Relaxed structures: Li3PS4

In Li3PS4, one S atom in 16 (site 1 of 3) was replaced by Cl or Sb. All runs used one cell of 32 atoms, in which the atoms and the lattice relaxed.

Li3PS4 (Pmn21), relaxed in HSE06:
{"group": "Pmn2_1", "cell": {"a": 7.727, "b": 6.583, "c": 6.186}, "sites": [["Li", "2a", 0, 0.8555, 0.9973], ["Li", "4b", 0.2435, 0.6838, 0.4886], ["P", "2a", 0, 0.1819, 0.4879], ["S", "2a", 0, 0.1904, 0.1569], ["S", "2a", 0, 0.889, 0.5978], ["S", "4b", 0.2176, 0.3267, 0.5969]]}

Sb substituting for S (site 1 of 3) in Li3PS4 (Pmn21), 1 in 16, spin-polarized, relaxed in HSE06:
32
Lattice="0 6.7939 6.3052 0 -6.7341 6.2412 7.6161 -0.0299 -6.2732" pbc="T T T"
S 5.426 -2.249 -0.697
S 3.835 0.692 -0.614
Li 5.617 -4.598 0.021
P 3.841 -1.23 0.089
Li 5.674 2.111 0.185
S 3.963 -1.221 2.142
S 3.653 5.542 2.174
S 5.915 -4.603 2.451
S 1.701 2.161 2.483
S 0 -0.691 2.566
S 5.917 2.356 2.609
Li 3.752 -5.792 3.145
Li 1.942 -2.042 3.136
Li 3.864 0.972 3.177
P 0 1.26 3.186
Li 5.674 4.722 3.168
Li 5.649 -2.443 3.437
Li 1.967 4.321 3.469
S 0 1.369 5.225
S 0 -5.331 5.298
S 2.19 -2.219 5.576
S 3.781 0.722 5.659
S 5.504 -2.16 5.82
Li 0 -0.942 5.768
S 2.112 4.604 5.852
Li 1.999 -4.568 6.295
Li 0 5.954 6.318
P 3.775 -1.2 6.362
Li 1.942 2.141 6.458
Sb 0 -0.832 8.518
S 1.699 2.386 8.882
P 0 1.415 9.539

Sb substituting for S (site 1 of 3) in Li3PS4 (Pmn21), 1 in 16, spin-polarized, relaxed in PBEsol:
32
Lattice="0 6.7723 6.2623 0 -6.7074 6.1931 7.5115 -0.0324 -6.2277" pbc="T T T"
S 5.382 -2.274 -0.708
S 3.794 0.679 -0.636
Li 5.521 -4.596 0.006
P 3.808 -1.238 0.092
Li 5.581 2.087 0.215
S 3.965 -1.201 2.15
S 5.807 -4.555 2.41
S 1.704 2.185 2.444
S 0 -0.684 2.562
S 5.812 2.371 2.607
Li 3.707 -5.751 3.106
Li 1.938 -2.019 3.102
Li 3.804 0.989 3.14
Li 5.574 4.721 3.136
P 0 1.285 3.159
Li 5.621 -2.428 3.446
Li 1.891 4.312 3.48
S 0 1.402 5.204
S 0 -5.339 5.281
S 2.129 -2.242 5.52
Li 0 -0.927 5.619
S 3.717 0.712 5.591
S 5.447 -2.181 5.821
S 2.065 4.559 5.856
Li 1.99 -4.563 6.234
P 3.704 -1.205 6.32
Li 0 5.923 6.302
Li 1.931 2.12 6.442
S 3.546 -1.168 8.378
Sb 0 -0.82 8.381
S 1.7 2.403 8.835
P 0 1.397 9.47

Sb substituting for S (site 1 of 3) in Li3PS4 (Pmn21), 1 in 16, spin-polarized, relaxed in r2SCAN:
32
Lattice="0 6.7943 6.3124 0 -6.7316 6.2452 7.617 -0.0313 -6.2788" pbc="T T T"
S 5.425 -2.257 -0.7
S 3.838 0.694 -0.618
Li 5.612 -4.6 0.022
P 3.841 -1.231 0.089
Li 5.674 2.118 0.185
S 3.963 -1.22 2.146
S 3.654 5.543 2.18
S 5.912 -4.6 2.448
S 1.705 2.163 2.482
S 0 -0.696 2.571
S 5.915 2.36 2.611
Li 3.755 -5.782 3.146
Li 1.943 -2.043 3.141
Li 3.862 0.981 3.179
P 0 1.261 3.191
Li 5.674 4.72 3.175
Li 5.65 -2.44 3.438
Li 1.967 4.323 3.472
S 0 1.37 5.233
S 0 -5.325 5.307
S 2.192 -2.226 5.579
S 3.779 0.725 5.661
S 5.51 -2.16 5.825
Li 0 -0.953 5.764
S 2.107 4.603 5.859
Li 2.005 -4.568 6.301
Li 0 5.951 6.332
P 3.776 -1.2 6.368
Li 1.943 2.149 6.464
Sb 0 -0.832 8.524
S 1.702 2.392 8.89
P 0 1.416 9.55
